Trigonal CdPbCTe from first principles

CdPbCTe was built from CdSnCTe (R3m; itself made from InAs by substitution) by replacing Sn by Pb.

We optimised the atoms and lattice with plane-wave PBE in VASP, keeping the symmetry. For comparison we relaxed it with the machine-learned potential PET-OMAD-S.

Computing times, on virtual CPUs of a shared server
Method | k-points | One run
PBE (VASP) | 12×12×12 | 3.3 min on 1 CPU
PET-OMAD-S | n/a | under 1 s on 1 CPU
One run is the wall time to compute the 4-atom cell from scratch, at fixed geometry with those k-points, plus any analysis of its bands, orbitals and charges, which differs between methods.

The density of states is a broadened average over interpolated bands, and can be 20% or more from the value at the Fermi level itself. The formation energy's elemental references include diamond-cubic C. The Fermi velocity is from interpolated bands, which at times puts it 10 to 20% too low.

The crystal is trigonal (R3m). Its primitive cell in extended XYZ format, in Å:
4
Lattice="-1.8622 3.2253 0 1.8622 3.2253 0 1.8622 -1.0751 -7.5482" pbc="T T T"
C 1.862 3.225 -0.014
Cd 0 2.15 -1.367
Pb 1.862 3.225 -6.364
Te 0 4.3 -3.577

At 0 K, PET-OMAD-S finds no imaginary vibration in a supercell of 16 atoms. In PBE it is unstable against its elements.

Property | PBE | PET-OMAD-S
Formation energy (eV/atom) | 0.816 | 0.814
Volume per atom (Å³) | 22.67 | 21.17
Bulk modulus (GPa) | n/a | 66
Density of states at E_F (states/eV per atom) | 0.57 | n/a
Mean Fermi velocity (10⁵ m/s) | 5.9 | n/a

It has no band gap in PBE, and the states at the Fermi level are mainly Te p and C p.